Relaxed structures: N

Hydrostatic pressure was applied to N. The atoms and the lattice relaxed at each pressure.

N (P63/mmc), relaxed in HSE06+D3 (VASP) (doubtful: two programs disagree under rev-vdW-DF2):
{"group": "P6_3/mmc", "cell": {"a": 3.668, "c": 7.426}, "sites": [["N", "4f", "1/3", "2/3", 0.1758]]}

N (P63/mmc), relaxed in rev-vdW-DF2 (VASP) (doubtful: two programs disagree under rev-vdW-DF2):
{"group": "P6_3/mmc", "cell": {"a": 3.666, "c": 7.378}, "sites": [["N", "4f", "1/3", "2/3", 0.1747]]}

N (P63/mmc), relaxed in r2SCAN+D3(BJ) (VASP) (doubtful: two programs disagree under rev-vdW-DF2):
{"group": "P6_3/mmc", "cell": {"a": 3.531, "c": 7.441}, "sites": [["N", "4f", "1/3", "2/3", 0.1756]]}

N (P63/mmc), relaxed in LDA (Quantum ESPRESSO):
{"group": "P6_3/mmc", "cell": {"a": 3.472, "c": 6.834}, "sites": [["N", "4f", "1/3", "2/3", 0.1694]]}

N (P63/mmc), at 0.5 GPa, relaxed in HSE06+D3 (VASP) (doubtful: two programs disagree under rev-vdW-DF2):
{"group": "P6_3/mmc", "cell": {"a": 3.542, "c": 7.259}, "sites": [["N", "4f", "1/3", "2/3", 0.1741]]}

N (P63/mmc), at 0.5 GPa, relaxed in rev-vdW-DF2 (VASP) (doubtful: two programs disagree under rev-vdW-DF2):
{"group": "P6_3/mmc", "cell": {"a": 3.508, "c": 7.247}, "sites": [["N", "4f", "1/3", "2/3", 0.1733]]}

N (P63/mmc), at 0.5 GPa, relaxed in r2SCAN+D3(BJ) (VASP) (doubtful: two programs disagree under rev-vdW-DF2):
{"group": "P6_3/mmc", "cell": {"a": 3.428, "c": 7.173}, "sites": [["N", "4f", "1/3", "2/3", 0.1728]]}

N (P63/mmc), at 0.5 GPa, relaxed in LDA (Quantum ESPRESSO):
{"group": "P6_3/mmc", "cell": {"a": 3.359, "c": 6.788}, "sites": [["N", "4f", "1/3", "2/3", 0.1689]]}

N (P63/mmc), at 1 GPa, relaxed in HSE06+D3 (VASP) (doubtful: two programs disagree under rev-vdW-DF2):
{"group": "P6_3/mmc", "cell": {"a": 3.466, "c": 7.117}, "sites": [["N", "4f", "1/3", "2/3", 0.1726]]}

N (P63/mmc), at 1 GPa, relaxed in r2SCAN+D3(BJ) (VASP) (doubtful: two programs disagree under rev-vdW-DF2):
{"group": "P6_3/mmc", "cell": {"a": 3.351, "c": 7.105}, "sites": [["N", "4f", "1/3", "2/3", 0.1721]]}

N (P63/mmc), at 1 GPa, relaxed in LDA (Quantum ESPRESSO):
{"group": "P6_3/mmc", "cell": {"a": 3.289, "c": 6.738}, "sites": [["N", "4f", "1/3", "2/3", 0.1683]]}

N (P63/mmc), at 1.5 GPa, relaxed in HSE06+D3 (VASP):
{"group": "P6_3/mmc", "cell": {"a": 3.406, "c": 7.038}, "sites": [["N", "4f", "1/3", "2/3", 0.1717]]}

N (P63/mmc), at 1.5 GPa, relaxed in rev-vdW-DF2 (VASP):
{"group": "P6_3/mmc", "cell": {"a": 3.356, "c": 7.03}, "sites": [["N", "4f", "1/3", "2/3", 0.171]]}

N (P63/mmc), at 1.5 GPa, relaxed in r2SCAN+D3(BJ) (VASP):
{"group": "P6_3/mmc", "cell": {"a": 3.304, "c": 7.038}, "sites": [["N", "4f", "1/3", "2/3", 0.1714]]}

N (P63/mmc), at 1.5 GPa, relaxed in LDA (Quantum ESPRESSO):
{"group": "P6_3/mmc", "cell": {"a": 3.238, "c": 6.691}, "sites": [["N", "4f", "1/3", "2/3", 0.1677]]}
